CsBiS2 (R3m)

The starting structure is a calculated one from the Alexandria database (agm005114245).

How was it computed?
We optimised the atoms and lattice with plane-wave r2SCAN in VASP, keeping the symmetry. For comparison we relaxed it with the hybrid HSE06 (VASP).

Computing times, on virtual CPUs of a shared Intel Xeon server
Method | k-points | One run
r2SCAN (VASP) | 8×8×8 | 2.7 min on 1 CPU
mBJ (VASP) | 8×8×8 | 12 min on 1 CPU
HSE06 (VASP) | 4×4×4 | 2.6 min on 8 CPUs
One run is the wall time to compute the 4-atom cell from scratch, at fixed geometry with those k-points, plus any analysis of its bands, orbitals and charges, which differs between methods. Semilocal runs correct the energies, forces and stresses of HSE06 (VASP) for a coarse k-mesh, and a single run's time leaves them out.

Spin-orbit coupling is left out of the gap, though the crystal holds Bi. The formation energy's elemental references include the S8 molecule. A mobility here is the drift mobility that phonons alone allow, with no impurities, defects or alloy disorder; a Hall mobility can be 0.6 to 2 times that. It is from the Boltzmann equation at the r2SCAN geometry, with bands fitted to a separate HSE06 run and spin–orbit coupling added. The phonons and couplings are PBEsol's, as the program for them takes no meta-GGA. The phonons are adjusted to match the speeds of sound and zone-centre vibrations of r2SCAN (VASP), and PBEsol's permittivity is lowered by a rule tuned to measured ones. In tests with r2SCAN the mobility was 0.7 to 1.2 times the highest measured one for the purest crystals (Si, Ge, GaAs and InP). Across 33 crystals this ratio was typically 1.3, as it was with PBEsol, and between 0.8 and 5 in four cases out of five. A change of under about 10% can be numerical. The HSE06 k-mesh is coarse, which can put its gap about 0.05 eV off.

Where are the atoms?
The crystal is trigonal, R3m (No. 160, hexagonal axes), with a = 4.174 Å, c = 24.493 Å. Its sites are S 3a (0, 0, 0.5651), 3a (0, 0, 0.7717); Cs 3a (0, 0, 0.0001); Bi 3a (0, 0, 0.1684).

What does the calculation predict?
Method | Band gap (eV) | Formation energy (eV/atom) | Volume per atom (Å³) | Electron mobility at 300 K (mean over directions), in cm²/(V s)
r2SCAN | 1.52 | −0.890 | 30.79 | 62.0
HSE06 | 1.84 | −0.764 | 30.57 | n/a

In r2SCAN the gap is indirect; the valence edge is mainly S p; the conduction edge is mainly Bi p and S s. The hybrid DD-RSH-CAM in the program VASP has no result, as it needs a permittivity, and no sound one was reached.

What is known of its stability?
At 0 K, r2SCAN finds no imaginary vibration at the zone centre.